Crystal record: VRhCoNi (Pmmm)

This crystal was modelled from VRhCoPt (Pmmm) by replacing Pt by Ni.

PBEsol: plane-wave DFT (VASP), gave the structure
MACE-MPA-0: machine-learned potential, relaxed for itself
LDA: all-electron DFT (FLEUR), at the PBEsol geometry

Computing times, on virtual CPUs of a shared Intel Xeon server
Method | k-points | One run
PBEsol (VASP) | 10×10×10 | not given
LDA (FLEUR) | 10×10×10 | 10 min on 2 CPUs
MS-PBEl (VASP) | 10×10×10 | not given
r2SCAN (GPAW) | 10×10×10 | not given
RPA@PBEsol (VASP) | n/a | not given
MACE-MPA-0 | n/a | under 1 s on 1 CPU
PBEsol+DMFT (w2dynamics) | 16×14×14 | not given
One run is the wall time to compute the 4-atom cell from scratch, at fixed geometry with those k-points, plus any analysis of its bands, orbitals and charges, which differs between methods. The RPA's time for a cell covers about twenty starts of its program, on the primitive cell and several k-meshes, which count as one run. DMFT's k-points and times are for primitive cells, which can have fewer atoms, and one run covers its bands and all the iterations of its loop.

The anisotropy is the energy with the spins across an axis, as a mean over such directions, less that with them along it. Here that axis is the orthorhombic axis of 3.62 Å. It is the spin-orbit part alone, with no dipolar or shape energy, for a perfectly ordered crystal at 0 K, from the magnetic force theorem on a finer k-mesh than the one listed (in the first method, 18×18×18). In tests on 17 metals, PBEsol gave the measured sign for 16, but came within a factor of two for only 10. Bulk VRhCoNi was computed with parallel spins. At its relaxed geometry under PBEsol, the lower of two antiparallel starts ends about 30 meV per magnetic atom higher, and no other order was tried.

The crystal is orthorhombic (Pmmm). Its primitive cell in fractional coordinates:
a, b, c = 3.625, 3.522, 3.623 Å; α, β, γ = 90°, 90°, 90°
V 0 0 0
Co 0 0.5 0.5
Rh 0.5 0.5 0
Ni 0.5 0 0.5

Property | Method and value
Formation energy (eV/atom) | PBEsol gives −0.275, MACE-MPA-0 gives −0.256
Spin moment per atom (μB) | PBEsol gives 0.17, LDA gives 0.13
Volume per atom (Å³) | PBEsol gives 11.56, MACE-MPA-0 gives 12.21
Magnetocrystalline anisotropy (positive for an easy axis), in meV/atom | PBEsol gives 0.007
Magnetocrystalline anisotropy per volume (positive for an easy axis), in MJ/m³ | PBEsol gives 0.09

It has no band gap in PBEsol. Dynamical mean-field theory (PBEsol+DMFT in w2dynamics; U = 7.3 eV and J = 0.88 eV on Co d; U = 8.5 eV and J = 0.93 eV on Ni d; U = 4.5 eV and J = 0.67 eV on Rh d; U = 4.9 eV and J = 0.64 eV on V d) describes the paramagnet at 600 K. Such results depend on U and J. The paramagnet is a Fermi liquid. It has a mass enhancement of 1.6 and no large unscreened d moment.

At 0 K, PBEsol finds no imaginary vibration at the zone centre. The RPA's numerical error is about 5 meV per atom in a crystal with a clear gap and 15 in one without (40 in a magnetic metal), or at times three times that, so it doesn't resolve smaller differences. Its formation energies count from magnetic elements whose own energies can be 0.1 to 0.2 eV per atom off. In RPA@PBEsol (VASP), at the PBEsol geometry and so with some strain energy, this crystal's formation energy from the elements is −0.222 eV/atom.